Relaxed structures: Ba2LaAg5S6

In Ba2LaAg5S6, every S atom was replaced by O, Se or Te. Each began in the structure of Ba2LaAg5S6, and the atoms and the lattice relaxed within its symmetry.

Ba2LaAg5Se6 (C2/m), held on the lattice of Ba2LaAg5S6, relaxed in PBEsol (VASP):
{"group": "C2/m", "cell": {"a": 13.777, "b": 4.224, "c": 11.03, "beta": 93.87}, "sites": [["Ag", "2a", 0, 0, 0], ["Ag", "4i", 0.0286, 0, 0.257], ["Ag", "4i", 0.1354, 0.5, 0.9702], ["Ba", "4i", 0.2479, 0, 0.7136], ["La", "2d", 0, 0.5, 0.5], ["Se", "4i", 0.0794, 0.5, 0.7482], ["Se", "4i", 0.1419, 0, 0.4529], ["Se", "4i", 0.1671, 0, 0.0992]]}
